Relaxed structures: CsRbK2OI2

In CsRbK2OI2, every Cs atom was replaced by Na, Ag or Fr. Each began in the structure of CsRbK2OI2, and the atoms and the lattice relaxed within its symmetry.

CsRbK2OI2 (I4mm), relaxed in N12 (VASP):
{"group": "I4mm", "cell": {"a": 5.433, "c": 18.665}, "sites": [["Cs", "2a", 0, 0, 0.9969], ["I", "2a", 0, 0, 0.2139], ["I", "2a", 0, 0, 0.4867], ["K", "4b", 0, 0.5, 0.3486], ["O", "2a", 0, 0, 0.8481], ["Rb", "2a", 0, 0, 0.705]]}

CsRbK2OI2 (I4mm), relaxed in LDA (CP2K):
{"group": "I4mm", "cell": {"a": 5.248, "c": 17.881}, "sites": [["Cs", "2a", 0, 0, 0.0015], ["I", "2a", 0, 0, 0.215], ["I", "2a", 0, 0, 0.4865], ["K", "4b", 0, 0.5, 0.3487], ["O", "2a", 0, 0, 0.8473], ["Rb", "2a", 0, 0, 0.7]]}

NaRbK2OI2 (I4mm), relaxed in r2SCAN (our DFT code):
{"group": "I4mm", "cell": {"a": 5.296, "c": 17.095}, "sites": [["I", "2a", 0, 0, 0.1951], ["I", "2a", 0, 0, 0.4931], ["K", "4b", 0, 0.5, 0.3542], ["Na", "2a", 0, 0, 0.9896], ["O", "2a", 0, 0, 0.8605], ["Rb", "2a", 0, 0, 0.7012]]}

NaRbK2OI2 (I4mm), relaxed in N12 (VASP):
{"group": "I4mm", "cell": {"a": 5.31, "c": 17.078}, "sites": [["I", "2a", 0, 0, 0.1934], ["I", "2a", 0, 0, 0.4931], ["K", "4b", 0, 0.5, 0.3552], ["Na", "2a", 0, 0, 0.9895], ["O", "2a", 0, 0, 0.8603], ["Rb", "2a", 0, 0, 0.7011]]}

NaRbK2OI2 (I4mm), relaxed in r2SCAN+D3(BJ) (our DFT code):
{"group": "I4mm", "cell": {"a": 5.246, "c": 16.886}, "sites": [["I", "2a", 0, 0, 0.1939], ["I", "2a", 0, 0, 0.4932], ["K", "4b", 0, 0.5, 0.3541], ["Na", "2a", 0, 0, 0.9913], ["O", "2a", 0, 0, 0.8607], ["Rb", "2a", 0, 0, 0.7006]]}

AgRbK2OI2 (I4mm), relaxed in PBEsol (our DFT code):
{"group": "I4mm", "cell": {"a": 5.539, "c": 15.417}, "sites": [["Ag", "2a", 0, 0, 0.9984], ["I", "2a", 0, 0, 0.1719], ["I", "2a", 0, 0, 0.4818], ["K", "4b", 0, 0.5, 0.3665], ["O", "2a", 0, 0, 0.8658], ["Rb", "2a", 0, 0, 0.697]]}

AgRbK2OI2 (I4mm), relaxed in N12 (VASP):
{"group": "I4mm", "cell": {"a": 5.652, "c": 15.575}, "sites": [["Ag", "2a", 0, 0, 0.9972], ["I", "2a", 0, 0, 0.1697], ["I", "2a", 0, 0, 0.4808], ["K", "4b", 0, 0.5, 0.3688], ["O", "2a", 0, 0, 0.8652], ["Rb", "2a", 0, 0, 0.6974]]}

AgRbK2OI2 (I4mm), relaxed in r2SCAN+D3(BJ) (our DFT code):
{"group": "I4mm", "cell": {"a": 5.454, "c": 15.577}, "sites": [["Ag", "2a", 0, 0, 0.999], ["I", "2a", 0, 0, 0.176], ["I", "2a", 0, 0, 0.4844], ["K", "4b", 0, 0.5, 0.3625], ["O", "2a", 0, 0, 0.8659], ["Rb", "2a", 0, 0, 0.6976]]}

AgRbK2OI2 (I4mm), relaxed in HSE06 (VASP):
{"group": "I4mm", "cell": {"a": 5.657, "c": 15.704}, "sites": [["Ag", "2a", 0, 0, 0.9975], ["I", "2a", 0, 0, 0.171], ["I", "2a", 0, 0, 0.4817], ["K", "4b", 0, 0.5, 0.3673], ["O", "2a", 0, 0, 0.8656], ["Rb", "2a", 0, 0, 0.6974]]}

AgRbK2OI2 (I4mm), relaxed in LDA (CP2K):
{"group": "I4mm", "cell": {"a": 5.318, "c": 15.345}, "sites": [["Ag", "2a", 0, 0, 0.9987], ["I", "2a", 0, 0, 0.176], ["I", "2a", 0, 0, 0.4845], ["K", "4b", 0, 0.5, 0.3634], ["O", "2a", 0, 0, 0.8652], ["Rb", "2a", 0, 0, 0.6966]]}

FrRbK2OI2 (I4mm), relaxed in N12 (VASP):
{"group": "I4mm", "cell": {"a": 5.466, "c": 19.036}, "sites": [["Fr", "2a", 0, 0, 0.9963], ["I", "2a", 0, 0, 0.217], ["I", "2a", 0, 0, 0.4818], ["K", "4b", 0, 0.5, 0.3482], ["O", "2a", 0, 0, 0.8475], ["Rb", "2a", 0, 0, 0.7088]]}

FrRbK2OI2 (I4mm), relaxed in r2SCAN+D3(BJ) (our DFT code):
{"group": "I4mm", "cell": {"a": 5.416, "c": 18.43}, "sites": [["Fr", "2a", 0, 0, 0.0004], ["I", "2a", 0, 0, 0.2166], ["I", "2a", 0, 0, 0.4857], ["K", "4b", 0, 0.5, 0.3483], ["O", "2a", 0, 0, 0.8466], ["Rb", "2a", 0, 0, 0.7019]]}

FrRbK2OI2 (I4mm), relaxed in HSE06 (VASP):
{"group": "I4mm", "cell": {"a": 5.489, "c": 18.827}, "sites": [["Fr", "2a", 0, 0, 0.9978], ["I", "2a", 0, 0, 0.2156], ["I", "2a", 0, 0, 0.4856], ["K", "4b", 0, 0.5, 0.3481], ["O", "2a", 0, 0, 0.8473], ["Rb", "2a", 0, 0, 0.7052]]}
